Relaxed structures: SnBiSbTe4

One point defect at a time was put into a sheet of SnBiSbTe4: Te vacancy (next to 3 Sb and 3 Sn); Bi-on-Sb antisite. The perfect cell has 28 atoms. Its lattice was held, and the atoms relaxed.

A sheet of SnBiSbTe4, relaxed in PBEsol (GPAW):
28
Lattice="8.6413 0 0 -4.3207 7.4836 0 0 0 24.1869" pbc="T T F"
Te 0 0 6.561
Te 4.321 0 6.561
Te -2.16 3.742 6.561
Te 2.16 3.742 6.561
Sb 0 2.495 8.192
Sb 4.321 2.495 8.192
Sb -2.16 6.236 8.192
Sb 2.16 6.236 8.192
Te 2.16 1.247 10.136
Te 6.481 1.247 10.136
Te 0 4.989 10.136
Te 4.321 4.989 10.136
Sn 0 0 11.991
Sn 4.321 0 11.991
Sn -2.16 3.742 11.991
Sn 2.16 3.742 11.991
Te 0 2.495 13.857
Te 4.321 2.495 13.857
Te -2.16 6.236 13.857
Te 2.16 6.236 13.857
Bi 2.16 1.247 15.918
Bi 6.481 1.247 15.918
Bi 0 4.989 15.918
Bi 4.321 4.989 15.918
Te 0 0 17.638
Te 4.321 0 17.638
Te -2.16 3.742 17.638
Te 2.16 3.742 17.638

A neutral Te vacancy (next to 3 Sb and 3 Sn) in a sheet of SnBiSbTe4, 28-atom cell, relaxed in PBEsol (GPAW):
27
Lattice="8.6413 0 0 -4.3207 7.4836 0 0 0 24.1869" pbc="T T F"
Te 0.025 0.014 6.603
Te 4.296 0.014 6.603
Te 2.16 3.713 6.603
Te -2.16 3.742 6.866
Sb 2.16 6.236 8.227
Sb 0.136 2.416 8.31
Sb 4.185 2.416 8.31
Sb -2.16 6.393 8.31
Te 6.481 1.23 10.155
Te 0.015 4.998 10.155
Te 4.306 4.998 10.155
Sn 0.047 0.027 11.927
Sn 4.274 0.027 11.927
Sn 2.16 3.687 11.927
Sn -2.16 3.742 11.975
Te 2.16 6.236 13.654
Te 0.002 2.494 13.837
Te 4.319 2.494 13.837
Te -2.16 6.238 13.837
Bi 2.16 1.247 15.895
Bi 6.481 1.259 15.866
Bi -0.01 4.983 15.866
Bi 4.33 4.983 15.866
Te -2.16 3.742 17.586
Te 2.16 3.757 17.59
Te 0.013 7.476 17.59
Te 4.308 7.476 17.59

A neutral Bi-on-Sb antisite in a sheet of SnBiSbTe4, 28-atom cell, relaxed in PBEsol (GPAW):
28
Lattice="8.6413 0 0 -4.3207 7.4836 0 0 0 24.1869" pbc="T T F"
Te 2.23 3.782 6.515
Te 6.412 3.782 6.515
Te 4.321 7.404 6.515
Te 4.321 0 6.555
Bi 0 2.495 8.163
Sb 4.321 2.504 8.179
Sb -2.169 6.232 8.179
Sb 2.169 6.232 8.179
Te 4.321 4.989 10.136
Te 2.178 1.237 10.152
Te 6.464 1.237 10.152
Te 0 5.009 10.152
Sn 0 0.001 11.991
Sn 4.321 0 12.041
Sn -2.159 3.741 11.991
Sn 2.159 3.741 11.991
Te 0 2.495 13.861
Te 4.321 2.503 13.87
Te -2.168 6.232 13.87
Te 2.168 6.232 13.87
Bi 2.159 1.248 15.923
Bi 6.482 1.248 15.923
Bi 0 4.988 15.923
Bi 4.321 4.989 15.941
Te 0 0.005 17.649
Te 4.321 0 17.64
Te -2.156 3.739 17.649
Te 2.156 3.739 17.649
